Tetragonal AlGa2N2As from first principles

This crystal was derived from InGa2P2As (I-4m2; itself made from GaP by substitution) by replacing P by N, then replacing In by Al.

VASP relaxed the cell in PBE, with PBE PAW potentials (N, Al, Ga_d, As), a 520 eV cutoff, Gaussian smearing of 0.1 eV. A copy was also relaxed with the machine-learned potential MACE-MPA-0.

Computing times, on virtual CPUs of a shared server
Method | k-points | One run
PBE (VASP) | 10×10×10 | 2 min on 1 CPU
MACE-MPA-0 | n/a | under 1 s on 1 CPU
One run is the wall time to compute the 6-atom cell from scratch, at fixed geometry with those k-points, plus any analysis of its bands, orbitals and charges, which differs between methods.

The density of states is a broadened average over interpolated bands, and can be 20% or more from the value at the Fermi level itself.

The crystal is tetragonal (I-4m2). Its primitive cell in extended XYZ format, in Å:
6
Lattice="-3.4914 0 0 0 -3.4914 0 1.7457 1.7457 7.1787" pbc="T T T"
N 0 -1.746 0.899
N 0 -1.746 6.28
Ga -1.746 -1.746 5.202
Ga 0 0 1.977
As -1.746 0 3.589
Al -1.746 -1.746 0

At 0 K, MACE-MPA-0 finds no imaginary vibration in a supercell of 24 atoms.

Formation energy (eV/atom): PBE gives −0.442, MACE-MPA-0 gives −0.542
Volume per atom (Å³): PBE gives 14.58, MACE-MPA-0 gives 14.32
Bulk modulus (GPa): MACE-MPA-0 gives 76
Density of states at E_F (states/eV per atom): PBE gives 0.07

It has no band gap in PBE, and the states at the Fermi level are mainly As p and Ga p.